Relaxed structures: In2PAs

In In2PAs, a fraction x of the In atoms was replaced by Al. Every composition used one cell of 12 atoms with 6 of these sites, and the atoms and the lattice relaxed.

AlInPAs (Pm), relaxed in PBEsol:
{"group": "Pm", "cell": {"a": 7.063, "b": 4.076, "c": 9.998, "beta": 90.09}, "sites": [["Al", "1a", 0.3403, 0, 0.664], ["Al", "1a", 0.6659, 0, 0.3385], ["Al", "1a", 0.9989, 0, 0.0004], ["As", "1a", 0.0152, 0, 0.7545], ["As", "1a", 0.6782, 0, 0.0915], ["As", "1b", 0.1538, 0.5, 0.0801], ["In", "1b", 0.1682, 0.5, 0.3411], ["In", "1b", 0.4994, 0.5, 0.9929], ["In", "1b", 0.8269, 0.5, 0.6626], ["P", "1a", 0.3493, 0, 0.426], ["P", "1b", 0.4851, 0.5, 0.7394], ["P", "1b", 0.8188, 0.5, 0.4091]]}
